Relaxed structures: Ta3MoGa2C2

In Ta3MoGa2C2, every Ga atom was replaced by Si, Zn or Ge. Each began in the structure of Ta3MoGa2C2, and the atoms and the lattice relaxed within its symmetry.

Ta3MoGa2C2 (P3m1), relaxed in PBEsol (our DFT code):
{"group": "P3m1", "cell": {"a": 3.093, "c": 13.29}, "sites": [["C", "1c", "2/3", "1/3", 0.4145], ["C", "1c", "2/3", "1/3", 0.9076], ["Ga", "1a", 0, 0, 0.6685], ["Ga", "1b", "1/3", "2/3", 0.1614], ["Mo", "1b", "1/3", "2/3", 0.8238], ["Ta", "1a", 0, 0, 0.3227], ["Ta", "1a", 0, 0, 0.9995], ["Ta", "1b", "1/3", "2/3", 0.5063]]}

Ta3MoGa2C2 (P3m1), relaxed in SOGGA (VASP):
{"group": "P3m1", "cell": {"a": 3.082, "c": 13.308}, "sites": [["C", "1c", "2/3", "1/3", 0.4146], ["C", "1c", "2/3", "1/3", 0.9074], ["Ga", "1a", 0, 0, 0.6685], ["Ga", "1b", "1/3", "2/3", 0.1614], ["Mo", "1b", "1/3", "2/3", 0.8237], ["Ta", "1a", 0, 0, 0.3226], ["Ta", "1a", 0, 0, 0.9995], ["Ta", "1b", "1/3", "2/3", 0.5065]]}

Ta3MoGa2C2 (P3m1), relaxed in LDA (VASP):
{"group": "P3m1", "cell": {"a": 3.083, "c": 13.165}, "sites": [["C", "1c", "2/3", "1/3", 0.4146], ["C", "1c", "2/3", "1/3", 0.9076], ["Ga", "1a", 0, 0, 0.6684], ["Ga", "1b", "1/3", "2/3", 0.1615], ["Mo", "1b", "1/3", "2/3", 0.8232], ["Ta", "1a", 0, 0, 0.3223], ["Ta", "1a", 0, 0, 0], ["Ta", "1b", "1/3", "2/3", 0.5068]]}

Ta3MoGa2C2 (P3m1), relaxed in HSE06 (our DFT code):
{"group": "P3m1", "cell": {"a": 3.102, "c": 13.339}, "sites": [["C", "1c", "2/3", "1/3", 0.4148], ["C", "1c", "2/3", "1/3", 0.907], ["Ga", "1a", 0, 0, 0.6695], ["Ga", "1b", "1/3", "2/3", 0.161], ["Mo", "1b", "1/3", "2/3", 0.8242], ["Ta", "1a", 0, 0, 0.3233], ["Ta", "1a", 0, 0, 0.9983], ["Ta", "1b", "1/3", "2/3", 0.5062]]}

Ta3MoSi2C2 (P3m1), relaxed in PBEsol (our DFT code):
{"group": "P3m1", "cell": {"a": 3.17, "c": 12.202}, "sites": [["C", "1c", "2/3", "1/3", 0.4143], ["C", "1c", "2/3", "1/3", 0.9093], ["Mo", "1b", "1/3", "2/3", 0.8164], ["Si", "1a", 0, 0, 0.6697], ["Si", "1b", "1/3", "2/3", 0.1607], ["Ta", "1a", 0, 0, 0.0052], ["Ta", "1a", 0, 0, 0.3167], ["Ta", "1b", "1/3", "2/3", 0.512]]}

Ta3MoSi2C2 (P3m1), relaxed in r2SCAN+SOC (our DFT code):
{"group": "P3m1", "cell": {"a": 3.206, "c": 12.102}, "sites": [["C", "1c", "2/3", "1/3", 0.414], ["C", "1c", "2/3", "1/3", 0.9101], ["Mo", "1b", "1/3", "2/3", 0.8156], ["Si", "1a", 0, 0, 0.6694], ["Si", "1b", "1/3", "2/3", 0.1609], ["Ta", "1a", 0, 0, 0.0063], ["Ta", "1a", 0, 0, 0.3157], ["Ta", "1b", "1/3", "2/3", 0.5123]]}

Ta3MoSi2C2 (P3m1), relaxed in HSE06 (our DFT code):
{"group": "P3m1", "cell": {"a": 3.197, "c": 12.067}, "sites": [["C", "1c", "2/3", "1/3", 0.4143], ["C", "1c", "2/3", "1/3", 0.9093], ["Mo", "1b", "1/3", "2/3", 0.8155], ["Si", "1a", 0, 0, 0.6703], ["Si", "1b", "1/3", "2/3", 0.1606], ["Ta", "1a", 0, 0, 0.0055], ["Ta", "1a", 0, 0, 0.3165], ["Ta", "1b", "1/3", "2/3", 0.5122]]}

Ta3MoZn2C2 (P3m1), relaxed in PBEsol (our DFT code):
{"group": "P3m1", "cell": {"a": 3.086, "c": 13.374}, "sites": [["C", "1c", "2/3", "1/3", 0.4137], ["C", "1c", "2/3", "1/3", 0.909], ["Mo", "1b", "1/3", "2/3", 0.8266], ["Ta", "1a", 0, 0, 0.3234], ["Ta", "1a", 0, 0, 0.9987], ["Ta", "1b", "1/3", "2/3", 0.5044], ["Zn", "1a", 0, 0, 0.6675], ["Zn", "1b", "1/3", "2/3", 0.161]]}

Ta3MoZn2C2 (P3m1), relaxed in r2SCAN+SOC (our DFT code):
{"group": "P3m1", "cell": {"a": 3.097, "c": 13.469}, "sites": [["C", "1c", "2/3", "1/3", 0.4135], ["C", "1c", "2/3", "1/3", 0.9094], ["Mo", "1b", "1/3", "2/3", 0.8266], ["Ta", "1a", 0, 0, 0.3233], ["Ta", "1a", 0, 0, 0.9987], ["Ta", "1b", "1/3", "2/3", 0.5043], ["Zn", "1a", 0, 0, 0.6676], ["Zn", "1b", "1/3", "2/3", 0.1609]]}

Ta3MoZn2C2 (P3m1), relaxed in HSE06 (our DFT code):
{"group": "P3m1", "cell": {"a": 3.092, "c": 13.569}, "sites": [["C", "1c", "2/3", "1/3", 0.4135], ["C", "1c", "2/3", "1/3", 0.9088], ["Mo", "1b", "1/3", "2/3", 0.8283], ["Ta", "1a", 0, 0, 0.3244], ["Ta", "1a", 0, 0, 0.9969], ["Ta", "1b", "1/3", "2/3", 0.5032], ["Zn", "1a", 0, 0, 0.6686], ["Zn", "1b", "1/3", "2/3", 0.1606]]}

Ta3MoGe2C2 (P3m1), relaxed in PBEsol (our DFT code):
{"group": "P3m1", "cell": {"a": 3.195, "c": 12.389}, "sites": [["C", "1c", "2/3", "1/3", 0.4138], ["C", "1c", "2/3", "1/3", 0.9093], ["Ge", "1a", 0, 0, 0.6693], ["Ge", "1b", "1/3", "2/3", 0.1608], ["Mo", "1b", "1/3", "2/3", 0.8208], ["Ta", "1a", 0, 0, 0.0022], ["Ta", "1a", 0, 0, 0.3199], ["Ta", "1b", "1/3", "2/3", 0.508]]}

Ta3MoGe2C2 (P3m1), relaxed in SOGGA (VASP):
{"group": "P3m1", "cell": {"a": 3.182, "c": 12.416}, "sites": [["C", "1c", "2/3", "1/3", 0.4139], ["C", "1c", "2/3", "1/3", 0.909], ["Ge", "1a", 0, 0, 0.6695], ["Ge", "1b", "1/3", "2/3", 0.1608], ["Mo", "1b", "1/3", "2/3", 0.8208], ["Ta", "1a", 0, 0, 0.0022], ["Ta", "1a", 0, 0, 0.3199], ["Ta", "1b", "1/3", "2/3", 0.5082]]}

Ta3MoGe2C2 (P3m1), relaxed in LDA (VASP):
{"group": "P3m1", "cell": {"a": 3.189, "c": 12.271}, "sites": [["C", "1c", "2/3", "1/3", 0.4138], ["C", "1c", "2/3", "1/3", 0.9093], ["Ge", "1a", 0, 0, 0.6692], ["Ge", "1b", "1/3", "2/3", 0.1609], ["Mo", "1b", "1/3", "2/3", 0.8205], ["Ta", "1a", 0, 0, 0.0028], ["Ta", "1a", 0, 0, 0.3195], ["Ta", "1b", "1/3", "2/3", 0.5084]]}

Ta3MoGe2C2 (P3m1), relaxed in r2SCAN+SOC (our DFT code):
{"group": "P3m1", "cell": {"a": 3.242, "c": 12.22}, "sites": [["C", "1c", "2/3", "1/3", 0.4134], ["C", "1c", "2/3", "1/3", 0.9104], ["Ge", "1a", 0, 0, 0.6691], ["Ge", "1b", "1/3", "2/3", 0.161], ["Mo", "1b", "1/3", "2/3", 0.8203], ["Ta", "1a", 0, 0, 0.0034], ["Ta", "1a", 0, 0, 0.319], ["Ta", "1b", "1/3", "2/3", 0.5078]]}

Ta3MoGe2C2 (P3m1), relaxed in HSE06 (our DFT code):
{"group": "P3m1", "cell": {"a": 3.232, "c": 12.197}, "sites": [["C", "1c", "2/3", "1/3", 0.4138], ["C", "1c", "2/3", "1/3", 0.9096], ["Ge", "1a", 0, 0, 0.6699], ["Ge", "1b", "1/3", "2/3", 0.1607], ["Mo", "1b", "1/3", "2/3", 0.8201], ["Ta", "1a", 0, 0, 0.0026], ["Ta", "1a", 0, 0, 0.3198], ["Ta", "1b", "1/3", "2/3", 0.5078]]}

Ta3MoSi2C2 (P3m1), held on the lattice of Ta3MoGa2C2, relaxed in r2SCAN (our DFT code):
{"group": "P3m1", "cell": {"a": 3.11, "c": 13.331}, "sites": [["C", "1c", "2/3", "1/3", 0.4148], ["C", "1c", "2/3", "1/3", 0.9088], ["Mo", "1b", "1/3", "2/3", 0.8177], ["Si", "1a", 0, 0, 0.6706], ["Si", "1b", "1/3", "2/3", 0.16], ["Ta", "1a", 0, 0, 0.0028], ["Ta", "1a", 0, 0, 0.3184], ["Ta", "1b", "1/3", "2/3", 0.5111]]}

Ta3MoSi2C2 (P3m1), held on the lattice of Ta3MoGa2C2, relaxed in PBEsol (our DFT code):
{"group": "P3m1", "cell": {"a": 3.093, "c": 13.29}, "sites": [["C", "1c", "2/3", "1/3", 0.4146], ["C", "1c", "2/3", "1/3", 0.9084], ["Mo", "1b", "1/3", "2/3", 0.819], ["Si", "1a", 0, 0, 0.6702], ["Si", "1b", "1/3", "2/3", 0.1602], ["Ta", "1a", 0, 0, 0.0027], ["Ta", "1a", 0, 0, 0.319], ["Ta", "1b", "1/3", "2/3", 0.5102]]}

Ta3MoSi2C2 (P3m1), held on the lattice of Ta3MoGa2C2, relaxed in r2SCAN+SOC (our DFT code):
{"group": "P3m1", "cell": {"a": 3.11, "c": 13.319}, "sites": [["C", "1c", "2/3", "1/3", 0.4147], ["C", "1c", "2/3", "1/3", 0.9089], ["Mo", "1b", "1/3", "2/3", 0.8178], ["Si", "1a", 0, 0, 0.6704], ["Si", "1b", "1/3", "2/3", 0.1601], ["Ta", "1a", 0, 0, 0.003], ["Ta", "1a", 0, 0, 0.3185], ["Ta", "1b", "1/3", "2/3", 0.5108]]}

Ta3MoSi2C2 (P3m1), held on the lattice of Ta3MoGa2C2, relaxed in HSE06 (our DFT code):
{"group": "P3m1", "cell": {"a": 3.102, "c": 13.338}, "sites": [["C", "1c", "2/3", "1/3", 0.4156], ["C", "1c", "2/3", "1/3", 0.9074], ["Mo", "1b", "1/3", "2/3", 0.818], ["Si", "1a", 0, 0, 0.6722], ["Si", "1b", "1/3", "2/3", 0.1595], ["Ta", "1a", 0, 0, 0.0004], ["Ta", "1a", 0, 0, 0.3201], ["Ta", "1b", "1/3", "2/3", 0.5112]]}
